Trigonal Sn4SiSe10 from first principles

Sn4SiSe10 was built from Sn4GeSe10 (P-3m1; itself made from SnSe2 by substitution) by replacing Ge by Si.

How was it computed?
PBE+D3(BJ): plane-wave DFT (GPAW), gave the structure
HSE06: hybrid DFT (VASP), at the PBE+D3(BJ) geometry
MACE-MPA-0+D3(BJ): machine-learned potential, relaxed for itself

Computing times, on virtual CPUs of a shared server
Method | k-points | One run
PBE+D3(BJ) (GPAW) | 8×8×1 | 2.2 min on 6 CPUs
r2SCAN+rVV10 (VASP) | 8×8×1 | not given
HSE06 (VASP) | 5×5×1 | not given
MACE-MPA-0+D3(BJ) | n/a | under 1 s on 1 CPU
One run is the wall time to compute the 15-atom cell from scratch, at fixed geometry with those k-points, plus any analysis of its bands, orbitals and charges, which differs between methods.

The HSE06 k-mesh misses a band edge, which was reached by a step of 0.30 eV along the PBE+D3(BJ) bands.

Where are the atoms?
The crystal is trigonal (P-3m1). Its primitive cell in extended XYZ format, in Å:
15
Lattice="3.2573 1.8806 0 -3.2573 1.8806 0 0 0 30.0475" pbc="T T T"
Si 0 0 0
Se 1.086 1.881 4.229
Se -1.086 1.881 1.365
Se 1.086 1.881 10.351
Se -1.086 1.881 7.461
Se 1.086 1.881 16.465
Se -1.086 1.881 13.583
Se 1.086 1.881 22.587
Se -1.086 1.881 19.696
Se 1.086 1.881 28.683
Se -1.086 1.881 25.819
Sn 0 0 5.845
Sn 0 0 11.967
Sn 0 0 18.081
Sn 0 0 24.203

What is known of its stability?
At 0 K, local-orbital optB88-vdW in the program CP2K finds no imaginary vibration at the zone centre.

What does the calculation predict?
Property | PBE+D3(BJ) | HSE06 | MACE-MPA-0+D3(BJ)
Band gap (eV) | 0.22 | 0.87 | n/a
Formation energy (eV/atom) | −0.340 | n/a | −0.374
Volume per atom (Å³) | 24.54 | n/a | 24.80
Bulk modulus (GPa) | n/a | n/a | 29

Local-orbital LDA in the program SIESTA has no result, as its relaxation didn't settle in 14 steps.